Relaxed structures: MgMnO2

One point defect at a time was put into MgMnO2: Mn-on-Mg antisite (site 2 of 2); O interstitial. The perfect cell has 32 atoms. Its lattice was held, and the atoms relaxed.

MgMnO2 (P21/m), spin-polarized, relaxed in r2SCAN (VASP):
{"group": "P2_1/m", "cell": {"a": 7.428, "b": 3.053, "c": 7.517, "beta": 109.48}, "sites": [["Mg", "2e", 0.1906, 0.25, 0.06], ["Mg", "2e", 0.4386, 0.25, 0.8163], ["Mn", "2e", 0.0589, 0.75, 0.6915], ["Mn", "2e", 0.3095, 0.75, 0.4356], ["O", "2e", 0.0642, 0.75, 0.1738], ["O", "2e", 0.1934, 0.25, 0.5722], ["O", "2e", 0.3174, 0.75, 0.9419], ["O", "2e", 0.4378, 0.25, 0.3003]]}

MgMnO2 (P21/m), spin-polarized, relaxed in PBEsol (VASP):
{"group": "P2_1/m", "cell": {"a": 7.376, "b": 3.048, "c": 7.506, "beta": 109.61}, "sites": [["Mg", "2e", 0.1921, 0.25, 0.0593], ["Mg", "2e", 0.4374, 0.25, 0.8141], ["Mn", "2e", 0.0532, 0.75, 0.6896], ["Mn", "2e", 0.3038, 0.75, 0.4345], ["O", "2e", 0.065, 0.75, 0.1738], ["O", "2e", 0.191, 0.25, 0.573], ["O", "2e", 0.3164, 0.75, 0.9404], ["O", "2e", 0.4385, 0.25, 0.3034]]}

A neutral Mn-on-Mg antisite (site 2 of 2) in MgMnO2 (P21/m), 32-atom cell, spin-polarized, relaxed in r2SCAN (VASP):
32
Lattice="0 -6.1053 0 7.4284 0 -0.0152 -2.4926 3.0527 7.0919" pbc="T T T"
Mg 1.281 -5.333 0.423
O 4.889 -5.303 0.42
Mg 1.281 -2.298 0.423
O 4.889 -2.329 0.42
O 0.036 -3.816 1.227
Mg 3.701 -3.816 1.306
O 0.104 -0.763 1.276
Mg 3.7 -0.763 1.297
O 2.506 -2.293 2.126
O 2.506 0.766 2.126
Mn 6.218 -2.286 2.162
Mn 6.218 0.76 2.162
O 4.93 -3.816 3.036
O 4.926 -0.763 3
Mn 1.195 -3.816 3.075
Mn 1.226 -0.763 3.103
Mn 3.724 -2.288 3.984
Mn 3.724 0.762 3.984
O 0.005 -2.293 4.053
O 0.005 0.767 4.053
Mn -1.299 -3.816 4.905
O 2.402 -3.816 4.911
Mn -1.27 -0.763 4.892
O 2.435 -0.763 4.956
Mg 1.216 -2.289 5.779
O 4.922 -2.246 5.829
O 4.922 0.72 5.829
Mg 1.216 0.762 5.779
Mg 3.666 -0.763 6.65
O 0.01 -0.763 6.676
O 0.011 2.289 6.673
Mn 3.682 2.289 6.688

A neutral Mn-on-Mg antisite (site 2 of 2) in MgMnO2 (P21/m), 32-atom cell, spin-polarized, relaxed in PBEsol (VASP):
32
Lattice="0 -6.0957 0 7.3758 0 -0.0307 -2.4897 3.0478 7.0814" pbc="T T T"
Mg 1.285 -5.323 0.413
O 4.858 -5.298 0.417
Mg 1.285 -2.296 0.413
O 4.858 -2.321 0.417
O 0.038 -3.81 1.224
Mg 3.673 -3.81 1.314
O 0.113 -0.762 1.27
Mg 3.671 -0.762 1.3
O 2.482 -2.289 2.14
Mn 6.203 -2.276 2.138
O 2.482 0.765 2.14
Mn 6.203 0.753 2.138
O 4.91 -3.81 3.01
O 4.909 -0.762 2.976
Mn 1.135 -3.81 3.064
Mn 1.175 -0.762 3.104
Mn 3.729 -2.288 3.97
Mn 3.729 0.764 3.97
O -0.028 -2.296 4.052
O -0.028 0.772 4.052
Mn -1.361 -3.81 4.891
O 2.392 -3.81 4.882
Mn -1.3 -0.762 4.864
O 2.405 -0.762 4.917
Mg 1.196 -2.292 5.749
Mg 1.196 0.768 5.749
O 4.864 -2.24 5.81
O 4.864 0.716 5.81
Mg 3.613 -0.762 6.626
O -0.009 2.286 6.648
O -0.007 -0.762 6.65
Mn 3.644 2.286 6.693

A neutral O interstitial in MgMnO2 (P21/m), 32-atom cell, spin-polarized, relaxed in r2SCAN (VASP):
33
Lattice="0 -6.1053 0 7.4284 0 -0.0152 -2.4926 3.0527 7.0919" pbc="T T T"
Mg 1.242 -5.423 0.498
O 4.948 -5.317 0.462
Mg 1.242 -2.197 0.536
O 5.046 -2.238 0.501
O 0.11 -3.832 1.24
O 0.069 -0.744 1.304
Mg 3.742 -0.74 1.344
Mg 3.841 -3.801 1.471
Mn 6.273 -2.294 2.236
O 2.544 0.796 2.163
Mn 6.284 0.791 2.22
O 2.559 -2.22 2.283
O 4.939 -0.73 3.043
Mn 1.266 -3.836 3.079
O 4.99 -3.83 3.114
Mn 1.245 -0.769 3.204
O 0.061 -2.385 3.978
Mn 3.769 -2.281 4.056
O 0.045 0.736 4.121
Mn 3.75 0.765 4.059
Mn -1.402 -0.723 4.803
Mn -1.222 -3.794 4.99
O 2.488 -3.843 4.997
O 2.447 -0.752 5.043
Mg 1.338 -2.39 5.771
Mg 1.315 0.836 5.815
O 4.831 -2.35 5.879
O 4.934 0.757 5.906
O -0.215 -1.358 6.287
Mg 3.704 -0.766 6.712
O 0.055 2.276 6.738
Mg 3.706 2.283 6.721
O 0.251 -0.232 7.055

A neutral O interstitial in MgMnO2 (P21/m), 32-atom cell, spin-polarized, relaxed in PBEsol (VASP):
33
Lattice="0 -6.0957 0 7.3758 0 -0.0307 -2.4897 3.0478 7.0814" pbc="T T T"
Mg 1.255 -5.398 0.472
O 4.905 -5.318 0.46
O 5.006 -2.252 0.521
Mg 1.246 -2.191 0.54
O 0.118 -3.83 1.221
O 0.074 -0.737 1.307
Mg 3.712 -0.739 1.349
Mg 3.819 -3.806 1.478
O 2.511 0.788 2.172
Mn 6.315 0.823 2.221
Mn 6.255 -2.267 2.258
O 2.546 -2.23 2.29
O 4.913 -0.728 3.01
Mn 1.253 -3.847 3.051
O 4.979 -3.847 3.103
Mn 1.185 -0.777 3.203
O 0.093 -2.468 3.943
Mn 3.807 -2.252 4.053
O 0.011 0.693 4.123
Mn 3.759 0.777 4.079
Mn -1.508 -0.61 4.772
O 2.471 -3.855 4.966
Mn -1.265 -3.706 4.974
O 2.42 -0.755 5.007
Mg 1.317 -2.39 5.73
Mg 1.275 0.824 5.785
O 4.757 -2.364 5.874
O 4.873 0.766 5.904
O -0.273 -1.33 6.153
Mg 3.641 -0.773 6.706
O 0.035 2.277 6.712
Mg 3.642 2.275 6.726
O 0.224 -0.281 7.027
